Tetragonal Ta2WB2 from first principles

The starting structure is a calculated one from the Alexandria database (agm002959272).

Our DFT code relaxed the cell in r2SCAN, with our DFT code's soft PAW datasets, plane waves to 500 eV, Gaussian smearing of 0.1 eV. A copy was also relaxed with PBEsol (our DFT code).

Computing times, on virtual CPUs of a shared AMD EPYC server
Method | k-points | One run
r2SCAN (our DFT code) | 6×6×10 | 60 s on 1 CPU
PBEsol (our DFT code) | 6×6×10 | 25 s on 1 CPU
revTPSS (VASP) | 6×6×10 | not given
HSE06 (our DFT code) | 6×6×10 | 63 s on 6 CPUs
HISS+SOC (our DFT code) | 6×6×10 | 3.5 min on 16 CPUs
One run is the wall time to compute the 10-atom cell from scratch, at fixed geometry with those k-points, plus any analysis of its bands, orbitals and charges, which differs between methods.

The resistivity is only the part that phonons cause in a perfect, ordered crystal, by the Boltzmann equation with harmonic phonons and no thermal expansion. In tests, half of 74 compounds measured 1.1 to 2 times r2SCAN's value, or 1.2 to 2.1 times PBEsol's, in part from their defects. A quarter measured more, carbides often several times as much, and a few about a third less than was computed. Spin-orbit coupling is left out, and can matter with Ta or W: in tests with Ta, W, Re, Ir and Pt, leaving it out put the resistivity 4 to 36% low. The mean over directions is the inverse of the mean conductivity, and is near a polycrystal's value.

data_Ta2WB2
_symmetry_space_group_name_H-M 'P4/mbm'
_symmetry_Int_Tables_number 127
_cell_length_a 6.094
_cell_length_b 6.094
_cell_length_c 3.275
_cell_angle_alpha 90
_cell_angle_beta 90
_cell_angle_gamma 90
loop_
_atom_site_label
_atom_site_fract_x
_atom_site_fract_y
_atom_site_fract_z
B1 0.1108 0.3892 0.5
Ta1 0.3229 0.1771 0
W1 0 0 0.5

Property | r2SCAN | PBEsol
Formation energy (eV/atom) | −0.729 | −0.717
Volume per atom (Å³) | 12.16 | 12.01
Resistivity from phonons at 300 K (mean over directions), in μΩ cm | 19.7 | 19.0
Bulk modulus (GPa) | n/a | 308

It has no band gap in r2SCAN, and the states at the Fermi level are mainly Ta d and W d. It has none in HSE06 or HISS+SOC either. The machine-learned potential PET-MAD-S 1.6 disagrees on the bulk modulus, giving 224 GPa.

At 0 K, r2SCAN finds no imaginary vibration in a supercell of 160 atoms.